Computed properties of Cs2Na2TeS (P21/m)

Cs2Na2TeS was derived from CsNaSe (P4/nmm) by replacing Se by Te, then making a 2 + 2 superlattice of Te and S (100) planes.

How was it computed?
PBE: plane-wave DFT (Quantum ESPRESSO), gave the structure

Computing times, on virtual CPUs of a shared server
Method | k-points | One run
PBE (Quantum ESPRESSO) | 5×3×3 | 2.6 min on 4 CPUs
One run is the wall time to compute the 12-atom cell from scratch, at fixed geometry with those k-points, plus any analysis of its bands, orbitals and charges, which differs between methods.

Spin-orbit coupling is left out of the properties listed below, though the crystal holds Te. The formation energy's elemental references include the S8 molecule.

What does the calculation predict?
Band gap (eV): PBE gives 2.05
Formation energy (eV/atom): PBE gives −1.040
Volume per atom (Å³): PBE gives 36.19
Mean static permittivity: PBE gives 10.2
Mean electronic permittivity: PBE gives 4.13

In PBE the valence edge is mainly Te p.

What is known of its stability?
At 0 K, PBE finds no imaginary vibration at the zone centre.

Where are the atoms?
data_Cs2Na2TeS
_symmetry_space_group_name_H-M 'P21/m'
_symmetry_Int_Tables_number 11
_cell_length_a 8.379
_cell_length_b 5.093
_cell_length_c 10.177
_cell_angle_alpha 90
_cell_angle_beta 90.12
_cell_angle_gamma 90
loop_
_atom_site_label
_atom_site_fract_x
_atom_site_fract_y
_atom_site_fract_z
Na1 0.9952 0.25 0.11
Na2 0.0081 0.25 0.6429
S1 0.1877 0.25 0.8812
Te1 0.2066 0.25 0.3709
Cs1 0.3545 0.75 0.111
Cs2 0.666 0.25 0.36